Tetragonal Au5Ni from first principles

This crystal was modelled from Pt5Ni (P4/mmm) by replacing Pt by Au.

The geometry is from PBEsol (our DFT code, 420 eV cutoff) under symmetry constraints. Values from the hybrid HSE06 (our DFT code), the machine-learned potential PET-OMat-S and r2SCAN (our DFT code) follow a separate relaxation.

Computing times, on virtual CPUs of a shared AMD EPYC server
Method | k-points | One run
PBEsol (our DFT code) | 13×13×3 | 27 s on 1 CPU
r2SCAN (our DFT code) | 13×13×3 | 25 s on 1 CPU
r2SCAN+SOC (VASP) | 13×13×3 | not given
OFR2 (VASP) | 13×13×3 | not given
HISS (our DFT code) | 11×11×3 | 32 s on 6 CPUs
HSE06 (our DFT code) | 11×11×3 | 36 s on 6 CPUs
PET-OMat-S | n/a | 1 s on 1 CPU
One run is the wall time to compute the 6-atom cell from scratch, at fixed geometry with those k-points, plus any analysis of its bands, orbitals and charges, which differs between methods.

The properties listed below are for a state with no moment on Ni. HSE06 tends to make a metal's bands too wide and its moments too large, so a GGA is often nearer to measurement. The density of states is a broadened average over interpolated bands, and can be 20% or more from the value at the Fermi level itself.

The crystal is tetragonal (P4/mmm). Its primitive cell in extended XYZ format, in Å:
6
Lattice="2.8887 0 0 0 2.8887 0 0 0 11.4185" pbc="T T T"
Ni 0 0 0
Au 1.444 1.444 5.709
Au 0 0 3.671
Au 0 0 7.748
Au 1.444 1.444 1.634
Au 1.444 1.444 9.785

Property | PBEsol | HSE06 | PET-OMat-S | r2SCAN
Formation energy (eV/atom) | 0.022 | 0.059 | 0.016 | 0.036
Volume per atom (Å³) | 15.88 | 16.34 | 16.69 | 16.32
Bulk modulus (GPa) | 181 | 153 | 142 | 161
Density of states at E_F (states/eV per atom) | 0.46 | 0.28 | n/a | 0.43
Shear modulus (GPa) | 31 | 33 | 17 | 28
Debye temperature from elasticity (K) | 175 | 182 | 133 | 167
Highest phonon at Γ (cm⁻¹) | 219 | 211 | 202 | 211

It has no band gap in PBEsol, and the states at the Fermi level are mainly Ni d and Au d. It has none in HISS or HSE06 either.

At 0 K, PBEsol finds no imaginary vibration at the zone centre. In PBEsol it is unstable against its elements.